Relaxed structures: SnSi4C

In SnSi4C, one C atom in 4 was replaced by B, N or O. All runs used one cell of 24 atoms, in which the atoms and the lattice relaxed.

SnSi4C (P3m1), relaxed in r2SCAN (VASP):
{"group": "P3m1", "cell": {"a": 3.749, "c": 9.241}, "sites": [["C", "1b", "1/3", "2/3", 0.8111], ["Si", "1a", 0, 0, 0.171], ["Si", "1b", "1/3", "2/3", 0.6058], ["Si", "1c", "2/3", "1/3", 0.2596], ["Si", "1c", "2/3", "1/3", 0.5138], ["Sn", "1a", 0, 0, 0.8887]]}

SnSi4C (P3m1), relaxed in PBEsol (VASP):
{"group": "P3m1", "cell": {"a": 3.74, "c": 9.234}, "sites": [["C", "1b", "1/3", "2/3", 0.812], ["Si", "1a", 0, 0, 0.17], ["Si", "1b", "1/3", "2/3", 0.6066], ["Si", "1c", "2/3", "1/3", 0.2595], ["Si", "1c", "2/3", "1/3", 0.5137], ["Sn", "1a", 0, 0, 0.8882]]}

SnSi4C (P3m1), relaxed in mBEEF (VASP):
{"group": "P3m1", "cell": {"a": 3.745, "c": 9.211}, "sites": [["C", "1c", "2/3", "1/3", 0.8107], ["Si", "1a", 0, 0, 0.2597], ["Si", "1a", 0, 0, 0.5138], ["Si", "1b", "1/3", "2/3", 0.1717], ["Si", "1c", "2/3", "1/3", 0.6055], ["Sn", "1b", "1/3", "2/3", 0.8886]]}

B substituting for C in SnSi4C (P3m1), 1 in 4, relaxed in r2SCAN (VASP):
{"group": "P3m1", "cell": {"a": 7.495, "c": 9.331}, "sites": [["B", "1a", 0, 0, 0.1881], ["C", "3d", 0.5004, 0.0007, 0.1881], ["Si", "1a", 0, 0, 0.3992], ["Si", "1b", "1/3", "2/3", 0.8329], ["Si", "1c", "2/3", "1/3", 0.4838], ["Si", "1c", "2/3", "1/3", 0.7338], ["Si", "3d", 0.0002, 0.5001, 0.3892], ["Si", "3d", 0.1672, 0.3343, 0.7427], ["Si", "3d", 0.1679, 0.3359, 0.4912], ["Si", "3d", 0.3378, 0.1689, 0.8291], ["Sn", "1b", "1/3", "2/3", 0.112], ["Sn", "3d", 0.3339, 0.167, 0.1099]]}

B substituting for C in SnSi4C (P3m1), 1 in 4, relaxed in PBEsol (VASP):
{"group": "P3m1", "cell": {"a": 7.471, "c": 9.328}, "sites": [["B", "1a", 0, 0, 0.187], ["C", "3d", 0.5004, 0.0008, 0.187], ["Si", "1a", 0, 0, 0.3983], ["Si", "1b", "1/3", "2/3", 0.834], ["Si", "1c", "2/3", "1/3", 0.4835], ["Si", "1c", "2/3", "1/3", 0.7333], ["Si", "3d", 0.0005, 0.5002, 0.3884], ["Si", "3d", 0.1671, 0.3342, 0.7428], ["Si", "3d", 0.1679, 0.3359, 0.4915], ["Si", "3d", 0.3382, 0.1691, 0.8304], ["Sn", "1b", "1/3", "2/3", 0.1122], ["Sn", "3d", 0.3341, 0.167, 0.1105]]}

B substituting for C in SnSi4C (P3m1), 1 in 4, relaxed in mBEEF (VASP):
{"group": "P3m1", "cell": {"a": 7.489, "c": 9.294}, "sites": [["B", "1a", 0, 0, 0.1888], ["C", "3d", 0.5004, 0.0008, 0.1885], ["Si", "1a", 0, 0, 0.4], ["Si", "1b", "1/3", "2/3", 0.8319], ["Si", "1c", "2/3", "1/3", 0.484], ["Si", "1c", "2/3", "1/3", 0.7343], ["Si", "3d", 0.0001, 0.5, 0.3898], ["Si", "3d", 0.1672, 0.3344, 0.7424], ["Si", "3d", 0.1679, 0.3358, 0.4909], ["Si", "3d", 0.3374, 0.1687, 0.8281], ["Sn", "1b", "1/3", "2/3", 0.1121], ["Sn", "3d", 0.3338, 0.1669, 0.1098]]}

N substituting for C in SnSi4C (P3m1), 1 in 4, relaxed in r2SCAN (VASP):
{"group": "P3m1", "cell": {"a": 7.522, "c": 9.191}, "sites": [["C", "3d", 0.0005, 0.5003, 0.1895], ["N", "1a", 0, 0, 0.1903], ["Si", "1a", 0, 0, 0.3887], ["Si", "1b", "1/3", "2/3", 0.8265], ["Si", "1c", "2/3", "1/3", 0.4867], ["Si", "1c", "2/3", "1/3", 0.7427], ["Si", "3d", 0.0002, 0.5001, 0.3957], ["Si", "3d", 0.1655, 0.331, 0.4839], ["Si", "3d", 0.1662, 0.3324, 0.7396], ["Si", "3d", 0.3323, 0.1661, 0.8295], ["Sn", "1b", "1/3", "2/3", 0.1104], ["Sn", "3d", 0.3393, 0.1696, 0.1132]]}

N substituting for C in SnSi4C (P3m1), 1 in 4, relaxed in PBEsol (VASP):
{"group": "P3m1", "cell": {"a": 7.505, "c": 9.178}, "sites": [["C", "3d", 0.0006, 0.5003, 0.189], ["N", "1a", 0, 0, 0.1884], ["Si", "1a", 0, 0, 0.3876], ["Si", "1b", "1/3", "2/3", 0.8272], ["Si", "1c", "2/3", "1/3", 0.4868], ["Si", "1c", "2/3", "1/3", 0.743], ["Si", "3d", 0.0002, 0.5001, 0.3956], ["Si", "3d", 0.1653, 0.3306, 0.4838], ["Si", "3d", 0.1661, 0.3323, 0.7397], ["Si", "3d", 0.3322, 0.1661, 0.8304], ["Sn", "1b", "1/3", "2/3", 0.1108], ["Sn", "3d", 0.3397, 0.1699, 0.1136]]}

N substituting for C in SnSi4C (P3m1), 1 in 4, relaxed in mBEEF (VASP):
{"group": "P3m1", "cell": {"a": 7.517, "c": 9.16}, "sites": [["C", "3d", 0.0002, 0.5001, 0.1897], ["N", "1a", 0, 0, 0.1905], ["Si", "1a", 0, 0, 0.389], ["Si", "1b", "1/3", "2/3", 0.8264], ["Si", "1c", "2/3", "1/3", 0.4863], ["Si", "1c", "2/3", "1/3", 0.7424], ["Si", "3d", 0.0003, 0.5001, 0.3958], ["Si", "3d", 0.1656, 0.3312, 0.484], ["Si", "3d", 0.1662, 0.3324, 0.7399], ["Si", "3d", 0.3325, 0.1663, 0.8288], ["Sn", "1b", "1/3", "2/3", 0.1114], ["Sn", "3d", 0.3398, 0.1699, 0.1132]]}

O substituting for C in SnSi4C (P3m1), 1 in 4, relaxed in r2SCAN (VASP):
24
Lattice="7.5752 -0.0311 0.1021 -3.8146 6.5449 -0.102 0.1247 -0.072 9.2101" pbc="T T T"
Sn -1.875 5.321 0.944
Sn -0.026 2.181 1.003
Sn 3.906 2.182 1.046
Sn 1.861 5.434 0.988
C -0.038 4.373 1.693
C 5.646 1.064 1.795
C 3.763 4.336 1.753
O 2.463 0.745 2.023
Si -0.007 4.321 3.582
Si 3.767 4.334 3.645
Si 2.056 0.979 3.665
Si 5.706 1.063 3.684
Si 0.056 0.019 4.407
Si 1.887 3.191 4.408
Si 5.647 3.248 4.494
Si 0.076 6.465 4.5
Si 0.047 0.041 6.784
Si 1.864 3.188 6.785
Si 5.642 3.251 6.837
Si 0.075 6.465 6.826
Si -1.889 5.47 7.543
Si 3.769 2.119 7.645
Si -0.081 2.213 7.612
Si 1.974 5.369 7.592

O substituting for C in SnSi4C (P3m1), 1 in 4, relaxed in PBEsol (VASP):
24
Lattice="7.558 -0.0219 0.0869 -3.798 6.5335 -0.0866 0.1062 -0.061 9.1884" pbc="T T T"
Sn -0.049 2.193 1.027
Sn 3.91 2.202 1.037
Sn -1.875 5.295 0.951
Sn 1.866 5.429 0.994
C 3.755 4.339 1.745
C -0.026 4.371 1.695
C 5.634 1.063 1.782
O 2.386 0.791 1.956
Si 2.029 0.995 3.627
Si -0.006 4.325 3.585
Si 3.753 4.34 3.638
Si 5.684 1.068 3.671
Si 0.05 0.027 4.401
Si 1.878 3.193 4.402
Si 5.634 3.254 4.472
Si 0.063 6.47 4.49
Si 0.046 0.044 6.773
Si 1.861 3.187 6.774
Si 5.632 3.256 6.813
Si 0.075 6.463 6.819
Si -1.882 5.458 7.542
Si 3.765 2.128 7.629
Si -0.076 2.209 7.616
Si 1.974 5.368 7.581
